Relaxed structures: LaPtCu4

In LaPtCu4, one Pt atom in 4 was replaced by Zn or Ga. All runs used one cell of 24 atoms, in which the atoms and the lattice relaxed.

LaPtCu4 (F-43m), relaxed in PBEsol:
{"group": "F-43m", "cell": {"a": 7.097}, "sites": [["Cu", "16e", 0.1235, 0.1235, 0.6235], ["La", "4a", 0, 0, 0], ["Pt", "4c", 0.25, 0.25, 0.25]]}

LaPtCu4 (F-43m), relaxed in r2SCAN+SOC:
{"group": "F-43m", "cell": {"a": 7.156}, "sites": [["Cu", "16e", 0.1233, 0.1233, 0.6233], ["La", "4a", 0, 0, 0], ["Pt", "4c", 0.25, 0.25, 0.25]]}

LaPtCu4 (F-43m), relaxed in HSE06:
{"group": "F-43m", "cell": {"a": 7.217}, "sites": [["Cu", "16e", 0.1234, 0.1234, 0.6234], ["La", "4a", 0, 0, 0], ["Pt", "4c", 0.25, 0.25, 0.25]]}

LaPtCu4 (F-43m), relaxed in HSEsol:
{"group": "F-43m", "cell": {"a": 7.124}, "sites": [["Cu", "16e", 0.1234, 0.1234, 0.6234], ["La", "4a", 0, 0, 0], ["Pt", "4c", 0.25, 0.25, 0.25]]}

Zn substituting for Pt in LaPtCu4 (F-43m), 1 in 4, relaxed in r2SCAN:
{"group": "P-43m", "cell": {"a": 7.171}, "sites": [["Cu", "4e", 0.3734, 0.3734, 0.3734], ["Cu", "12i", 0.1265, 0.1265, 0.3719], ["La", "4e", 0.2522, 0.2522, 0.7478], ["Pt", "3c", 0, 0.5, 0.5], ["Zn", "1a", 0, 0, 0]]}

Zn substituting for Pt in LaPtCu4 (F-43m), 1 in 4, relaxed in PBEsol:
{"group": "P-43m", "cell": {"a": 7.111}, "sites": [["Cu", "4e", 0.3736, 0.3736, 0.3736], ["Cu", "12i", 0.1265, 0.1265, 0.3726], ["La", "4e", 0.2522, 0.2522, 0.7478], ["Pt", "3c", 0, 0.5, 0.5], ["Zn", "1a", 0, 0, 0]]}

Zn substituting for Pt in LaPtCu4 (F-43m), 1 in 4, relaxed in r2SCAN+SOC:
{"group": "P-43m", "cell": {"a": 7.169}, "sites": [["Cu", "4e", 0.3734, 0.3734, 0.3734], ["Cu", "12i", 0.1266, 0.1266, 0.3722], ["La", "4e", 0.2522, 0.2522, 0.7478], ["Pt", "3c", 0, 0.5, 0.5], ["Zn", "1a", 0, 0, 0]]}

Zn substituting for Pt in LaPtCu4 (F-43m), 1 in 4, relaxed in HSE06:
{"group": "P-43m", "cell": {"a": 7.235}, "sites": [["Cu", "4e", 0.3734, 0.3734, 0.3734], ["Cu", "12i", 0.1266, 0.1266, 0.3723], ["La", "4e", 0.2526, 0.2526, 0.7474], ["Pt", "3c", 0, 0.5, 0.5], ["Zn", "1a", 0, 0, 0]]}

Ga substituting for Pt in LaPtCu4 (F-43m), 1 in 4, relaxed in r2SCAN:
{"group": "P-43m", "cell": {"a": 7.179}, "sites": [["Cu", "4e", 0.3734, 0.3734, 0.3734], ["Cu", "12i", 0.1268, 0.1268, 0.3727], ["Ga", "1a", 0, 0, 0], ["La", "4e", 0.2531, 0.2531, 0.7469], ["Pt", "3c", 0, 0.5, 0.5]]}

Ga substituting for Pt in LaPtCu4 (F-43m), 1 in 4, relaxed in PBEsol:
{"group": "P-43m", "cell": {"a": 7.118}, "sites": [["Cu", "4e", 0.3736, 0.3736, 0.3736], ["Cu", "12i", 0.1268, 0.1268, 0.3733], ["Ga", "1a", 0, 0, 0], ["La", "4e", 0.2529, 0.2529, 0.7471], ["Pt", "3c", 0, 0.5, 0.5]]}

Ga substituting for Pt in LaPtCu4 (F-43m), 1 in 4, relaxed in r2SCAN+SOC:
{"group": "P-43m", "cell": {"a": 7.177}, "sites": [["Cu", "4e", 0.3734, 0.3734, 0.3734], ["Cu", "12i", 0.1269, 0.1269, 0.373], ["Ga", "1a", 0, 0, 0], ["La", "4e", 0.253, 0.253, 0.747], ["Pt", "3c", 0, 0.5, 0.5]]}

Ga substituting for Pt in LaPtCu4 (F-43m), 1 in 4, relaxed in HSE06:
{"group": "P-43m", "cell": {"a": 7.24}, "sites": [["Cu", "4e", 0.3734, 0.3734, 0.3734], ["Cu", "12i", 0.1268, 0.1268, 0.3729], ["Ga", "1a", 0, 0, 0], ["La", "4e", 0.2534, 0.2534, 0.7466], ["Pt", "3c", 0, 0.5, 0.5]]}

Ga substituting for Pt in LaPtCu4 (F-43m), 1 in 4, relaxed in HSEsol:
{"group": "P-43m", "cell": {"a": 7.147}, "sites": [["Cu", "4e", 0.3735, 0.3735, 0.3735], ["Cu", "12i", 0.1268, 0.1268, 0.3729], ["Ga", "1a", 0, 0, 0], ["La", "4e", 0.2533, 0.2533, 0.7467], ["Pt", "3c", 0, 0.5, 0.5]]}
